Relaxed structures: SnSiO4

Hydrostatic pressure was applied to SnSiO4. The atoms and the lattice relaxed at each pressure.

SnSiO4 (P2), at 3 GPa, relaxed in PBEsol (VASP):
{"group": "P2", "cell": {"a": 5.634, "b": 4.128, "c": 9.497, "beta": 98.17}, "sites": [["O", "2e", 0.0364, 0.7232, 0.6421], ["O", "2e", 0.1427, 0.1362, 0.1612], ["O", "2e", 0.2276, 0.6868, 0.934], ["O", "2e", 0.2514, 0.1635, 0.4923], ["O", "2e", 0.309, 0.1772, 0.7816], ["O", "2e", 0.4886, 0.6955, 0.2988], ["Si", "1b", 0, 0.952, 0.5], ["Si", "2e", 0.2582, 0.7841, 0.7739], ["Sn", "1a", 0, 0.3842, 0], ["Sn", "2e", 0.4023, 0.2153, 0.3145]]}
